Relaxed structures: Ba2HgSbBi

Biaxial strain was applied to Ba2HgSbBi in the (001) plane. Positive strain is tensile. Indices refer to the conventional cell of the ordered crystal (Cmc21). The atoms and the rest of the lattice relaxed, so that the only stress is the imposed one.

Ba2HgSbBi (Cmc21), relaxed in r2SCAN (VASP):
{"group": "Cmc2_1", "cell": {"a": 4.987, "b": 18.696, "c": 8.397}, "sites": [["Ba", "4a", 0, 0.0267, 0.9989], ["Ba", "4a", 0, 0.2032, 0.6719], ["Bi", "4a", 0, 0.1703, 0.258], ["Hg", "4a", 0, 0.4106, 0.8438], ["Sb", "4a", 0, 0.4342, 0.209]]}

Ba2HgSbBi (Cmc21), relaxed in PBEsol (VASP):
{"group": "Cmc2_1", "cell": {"a": 4.935, "b": 18.361, "c": 8.219}, "sites": [["Ba", "4a", 0, 0.0265, 0.9982], ["Ba", "4a", 0, 0.2038, 0.6751], ["Bi", "4a", 0, 0.171, 0.2572], ["Hg", "4a", 0, 0.4112, 0.8425], ["Sb", "4a", 0, 0.4337, 0.2089]]}

Ba2HgSbBi (Cmc21), -1.5% biaxial strain in the (001) plane, relaxed in r2SCAN (VASP):
{"group": "Cmc2_1", "cell": {"a": 4.912, "b": 18.417, "c": 8.568}, "sites": [["Ba", "4a", 0, 0.0297, 0.9997], ["Ba", "4a", 0, 0.2032, 0.6652], ["Bi", "4a", 0, 0.1713, 0.2639], ["Hg", "4a", 0, 0.4116, 0.8444], ["Sb", "4a", 0, 0.4346, 0.2085]]}

Ba2HgSbBi (Cmc21), -1.5% biaxial strain in the (001) plane, relaxed in PBEsol (VASP):
{"group": "Cmc2_1", "cell": {"a": 4.861, "b": 18.086, "c": 8.396}, "sites": [["Ba", "4a", 0, 0.0298, 0.5015], ["Ba", "4a", 0, 0.2037, 0.8329], ["Bi", "4a", 0, 0.172, 0.237], ["Hg", "4a", 0, 0.4118, 0.6544], ["Sb", "4a", 0, 0.4342, 0.2924]]}

Ba2HgSbBi (Cmc21), -0.75% biaxial strain in the (001) plane, relaxed in r2SCAN (VASP):
{"group": "Cmc2_1", "cell": {"a": 4.95, "b": 18.557, "c": 8.482}, "sites": [["Ba", "4a", 0, 0.0282, 0.9993], ["Ba", "4a", 0, 0.2032, 0.6685], ["Bi", "4a", 0, 0.1708, 0.2611], ["Hg", "4a", 0, 0.4111, 0.8441], ["Sb", "4a", 0, 0.4344, 0.2087]]}

Ba2HgSbBi (Cmc21), -0.75% biaxial strain in the (001) plane, relaxed in PBEsol (VASP):
{"group": "Cmc2_1", "cell": {"a": 4.898, "b": 18.223, "c": 8.308}, "sites": [["Ba", "4a", 0, 0.0281, 0.5016], ["Ba", "4a", 0, 0.2038, 0.8291], ["Bi", "4a", 0, 0.1714, 0.2398], ["Hg", "4a", 0, 0.4115, 0.656], ["Sb", "4a", 0, 0.434, 0.2918]]}

Ba2HgSbBi (Cmc21), +0.75% biaxial strain in the (001) plane, relaxed in r2SCAN (VASP):
{"group": "Cmc2_1", "cell": {"a": 5.024, "b": 18.838, "c": 8.31}, "sites": [["Ba", "4a", 0, 0.0253, 0.9984], ["Ba", "4a", 0, 0.2032, 0.6755], ["Bi", "4a", 0, 0.1699, 0.2546], ["Hg", "4a", 0, 0.4098, 0.8439], ["Sb", "4a", 0, 0.4341, 0.2093]]}

Ba2HgSbBi (Cmc21), +0.75% biaxial strain in the (001) plane, relaxed in PBEsol (VASP):
{"group": "Cmc2_1", "cell": {"a": 4.972, "b": 18.499, "c": 8.131}, "sites": [["Ba", "4a", 0, 0.0248, 0.5021], ["Ba", "4a", 0, 0.2037, 0.8208], ["Bi", "4a", 0, 0.1705, 0.246], ["Hg", "4a", 0, 0.4109, 0.659], ["Sb", "4a", 0, 0.4336, 0.2904]]}

Ba2HgSbBi (Cmc21), +1.5% biaxial strain in the (001) plane, relaxed in r2SCAN (VASP):
{"group": "Cmc2_1", "cell": {"a": 5.062, "b": 18.978, "c": 8.226}, "sites": [["Ba", "4a", 0, 0.0238, 0.9978], ["Ba", "4a", 0, 0.2031, 0.6793], ["Bi", "4a", 0, 0.1696, 0.2512], ["Hg", "4a", 0, 0.409, 0.8437], ["Sb", "4a", 0, 0.434, 0.2097]]}

Ba2HgSbBi (Cmc21), +1.5% biaxial strain in the (001) plane, relaxed in PBEsol (VASP):
{"group": "Cmc2_1", "cell": {"a": 5.009, "b": 18.636, "c": 8.04}, "sites": [["Ba", "4a", 0, 0.0232, 0.9976], ["Ba", "4a", 0, 0.2036, 0.6838], ["Bi", "4a", 0, 0.1702, 0.2508], ["Hg", "4a", 0, 0.4105, 0.8393], ["Sb", "4a", 0, 0.4335, 0.2102]]}

Ba2HgSbBi (Cmc21), +1.5% biaxial strain in the (001) plane, other dimensions held, relaxed in r2SCAN (VASP):
{"group": "Cmc2_1", "cell": {"a": 5.062, "b": 18.978, "c": 8.397}, "sites": [["Ba", "4a", 0, 0.0252, 0.9983], ["Ba", "4a", 0, 0.2032, 0.6737], ["Bi", "4a", 0, 0.1691, 0.2561], ["Hg", "4a", 0, 0.4101, 0.8451], ["Sb", "4a", 0, 0.4345, 0.2086]]}

Ba2HgSbBi (Cmc21), +1.5% biaxial strain in the (001) plane, other dimensions held, relaxed in PBEsol (VASP):
{"group": "Cmc2_1", "cell": {"a": 5.009, "b": 18.636, "c": 8.219}, "sites": [["Ba", "4a", 0, 0.0248, 0.9978], ["Ba", "4a", 0, 0.2039, 0.6774], ["Bi", "4a", 0, 0.1696, 0.2559], ["Hg", "4a", 0, 0.4114, 0.842], ["Sb", "4a", 0, 0.434, 0.2086]]}
